Relaxed structures: VWSb2

In VWSb2, every V atom was replaced by Mn or Mo. Each began in the structure of VWSb2, and the atoms and the lattice relaxed within its symmetry.

MoWSb2 (P-3m1), unstable to distortion according to a learned potential, relaxed in PBE (VASP):
{"group": "P-3m1", "cell": {"a": 4.384, "c": 5.218}, "sites": [["Mo", "1a", 0, 0, 0], ["Sb", "2d", "1/3", "2/3", 0.749], ["W", "1b", 0, 0, 0.5]]}

MnWSb2 (P-3m1), held on the lattice of VWSb2, spin-polarized, relaxed in PBE (VASP):
{"group": "P-3m1", "cell": {"a": 4.276, "c": 5.399}, "sites": [["Mn", "1a", 0, 0, 0], ["Sb", "2d", "1/3", "2/3", 0.7476], ["W", "1b", 0, 0, 0.5]]}
